Relaxed structures: Mn4RuCo3

In Mn4RuCo3, one Ru atom in 4 was replaced by Ag or Ir. All runs used one cell of 32 atoms, in which the atoms and the lattice relaxed.

Mn4RuCo3 (Pmmm), spin-polarized, relaxed in PBEsol:
{"group": "Pmmm", "cell": {"a": 2.842, "b": 4.042, "c": 8.06}, "sites": [["Co", "1f", 0.5, 0.5, 0], ["Co", "2s", 0.5, 0, 0.2475], ["Mn", "1a", 0, 0, 0], ["Mn", "1c", 0, 0, 0.5], ["Mn", "2r", 0, 0.5, 0.2424], ["Ru", "1h", 0.5, 0.5, 0.5]]}

Ag substituting for Ru in Mn4RuCo3 (Pmmm), 1 in 4, spin-polarized, relaxed in PBEsol:
{"group": "Fmmm", "cell": {"a": 8.126, "b": 11.436, "c": 16.171}, "sites": [["Ag", "4b", 0, 0, 0.5], ["Co", "8c", 0, 0.25, 0.25], ["Co", "8i", 0, 0, 0.2502], ["Co", "16j", 0.25, 0.25, 0.1264], ["Co", "16n", 0.25, 0, 0.3738], ["Mn", "16k", 0.25, 0.1247, 0.25], ["Mn", "16m", 0, 0.1241, 0.1292], ["Mn", "16m", 0, 0.1285, 0.3686], ["Mn", "16o", 0.2463, 0.128, 0], ["Ru", "4a", 0, 0, 0], ["Ru", "8h", 0, 0.2494, 0]]}

Ag substituting for Ru in Mn4RuCo3 (Pmmm), 1 in 4, spin-polarized, relaxed in r2SCAN:
{"group": "Fmmm", "cell": {"a": 8.242, "b": 11.566, "c": 16.398}, "sites": [["Ag", "4b", 0, 0, 0.5], ["Co", "8c", 0, 0.25, 0.25], ["Co", "8i", 0, 0, 0.2501], ["Co", "16j", 0.25, 0.25, 0.126], ["Co", "16n", 0.2497, 0, 0.3743], ["Mn", "16k", 0.25, 0.1246, 0.25], ["Mn", "16m", 0, 0.1242, 0.1297], ["Mn", "16m", 0, 0.1285, 0.368], ["Mn", "16o", 0.2462, 0.1281, 0], ["Ru", "4a", 0, 0, 0], ["Ru", "8h", 0, 0.2492, 0]]}

Ir substituting for Ru in Mn4RuCo3 (Pmmm), 1 in 4, spin-polarized, relaxed in PBEsol:
{"group": "Fmmm", "cell": {"a": 8.106, "b": 11.372, "c": 16.136}, "sites": [["Co", "8c", 0, 0.25, 0.25], ["Co", "8i", 0, 0, 0.2498], ["Co", "16j", 0.25, 0.25, 0.1264], ["Co", "16n", 0.2499, 0, 0.3738], ["Ir", "4b", 0, 0, 0.5], ["Mn", "16k", 0.25, 0.1249, 0.25], ["Mn", "16m", 0, 0.125, 0.1288], ["Mn", "16m", 0, 0.1257, 0.3704], ["Mn", "16o", 0.2481, 0.1258, 0], ["Ru", "4a", 0, 0, 0], ["Ru", "8h", 0, 0.2494, 0.5]]}

Ir substituting for Ru in Mn4RuCo3 (Pmmm), 1 in 4, spin-polarized, relaxed in r2SCAN:
{"group": "Fmmm", "cell": {"a": 8.211, "b": 11.494, "c": 16.343}, "sites": [["Co", "8c", 0, 0.25, 0.25], ["Co", "8i", 0, 0, 0.25], ["Co", "16j", 0.25, 0.25, 0.126], ["Co", "16n", 0.25, 0, 0.1257], ["Ir", "4b", 0, 0, 0.5], ["Mn", "16k", 0.25, 0.1249, 0.25], ["Mn", "16m", 0, 0.1249, 0.1294], ["Mn", "16m", 0, 0.1256, 0.3701], ["Mn", "16o", 0.2486, 0.1258, 0], ["Ru", "4a", 0, 0, 0], ["Ru", "8h", 0, 0.2499, 0.5]]}
